Relaxed structures: YNi2B2C

One point defect at a time was put into YNi2B2C: B-on-Ni antisite; Y vacancy. The perfect cell has 30 atoms. Its lattice was held, and the atoms relaxed.

A neutral B-on-Ni antisite in YNi2B2C (I4/mmm), 30-atom cell, relaxed in PBE (VASP):
{"group": "I-4", "cell": {"a": 7.927, "c": 10.406}, "sites": [["B", "2c", 0, 0.5, 0.25], ["B", "4e", 0, 0, 0.1438], ["B", "8g", 0.09, 0.6808, 0.3542], ["B", "8g", 0.1018, 0.7022, 0.6414], ["C", "2a", 0, 0, 0], ["C", "8g", 0.0978, 0.697, 0.4977], ["Ni", "2d", 0, 0.5, 0.75], ["Ni", "8g", 0.0993, 0.2029, 0.2502], ["Ni", "8g", 0.101, 0.1999, 0.7496], ["Y", "2b", 0, 0, 0.5], ["Y", "8g", 0.1004, 0.7004, 0.004]]}

A neutral Y vacancy in YNi2B2C (I4/mmm), 30-atom cell, relaxed in PBE (VASP):
{"group": "I4/m", "cell": {"a": 7.927, "c": 10.406}, "sites": [["B", "4e", 0, 0, 0.1432], ["B", "16i", 0.1014, 0.6972, 0.3577], ["C", "2a", 0, 0, 0], ["C", "8h", 0.1021, 0.6956, 0.5], ["Ni", "4d", 0, 0.5, 0.25], ["Ni", "16i", 0.0993, 0.1995, 0.2518], ["Y", "8h", 0.11, 0.6975, 0]]}
